Zr2Se5S (Pm)

This crystal was built from TiS3 (P21/m) by replacing 83.3% of the S by Se in an ordered pattern, then replacing Ti by Zr.

VASP relaxed the cell in r2SCAN+D3(BJ), with PBE PAW potentials (S, Se, Zr_sv), a 450 eV cutoff, Gaussian smearing of 0.1 eV. That geometry also served for the hybrid HSE06+D3(BJ) (VASP) and GAM (VASP). A copy was also relaxed with rev-vdW-DF2 (VASP).

Computing times, on virtual CPUs of a shared Intel Xeon server
Method | k-points | One run
r2SCAN+D3(BJ) (VASP) | 8×12×5 | not given
r2SCAN+D3(BJ) (GPAW) | 8×12×5 | 9.8 min on 8 CPUs
rev-vdW-DF2 (VASP) | 8×12×5 | not given
GAM (VASP) | 8×12×5 | not given
HSE06+D3(BJ) (VASP) | 4×7×3 | not given
One run is the wall time to compute the 8-atom cell from scratch, at fixed geometry with those k-points, plus any analysis of its bands, orbitals and charges, which differs between methods.

The formation energy's elemental references include the S8 molecule. GAM is a nonseparable gradient functional of the Minnesota family, made for molecules, including those with transition metals. GAM typically makes a semiconductor's gap 0.7 eV too narrow.

The crystal is monoclinic (Pm). Its primitive cell in extended XYZ format, in Å:
8
Lattice="5.388 0 0.0218 0 3.7419 0 -1.2252 0 9.2936" pbc="T T T"
S -0.851 2.806 7.588
Se 4.935 0.935 1.607
Se 2.334 2.806 7.851
Se 1.892 0.935 1.526
Se 3.425 2.806 4.163
Se 0.742 0.935 5.181
Zr 0.74 2.806 3.187
Zr 3.435 0.935 6.158

Property | Method and value
Band gap (eV) | r2SCAN+D3(BJ) gives 0.64, HSE06+D3(BJ) gives 1.10, rev-vdW-DF2 gives 0.08, GAM gives 0.48
Formation energy (eV/atom) | r2SCAN+D3(BJ) gives −1.286, rev-vdW-DF2 gives −1.137
Volume per atom (Å³) | r2SCAN+D3(BJ) gives 23.43, rev-vdW-DF2 gives 23.34
Harmonic-mean electron mass (m_e) | r2SCAN+D3(BJ) gives 0.406, GAM gives 0.434
Harmonic-mean hole mass (m_e) | r2SCAN+D3(BJ) gives 0.46, GAM gives 0.44

In r2SCAN+D3(BJ) the gap is indirect; the valence edge is mainly Se p; the conduction edge is mainly Se p. The tight-binding model GFN1-xTB disagrees on the volume per atom, giving 21.38 Å³.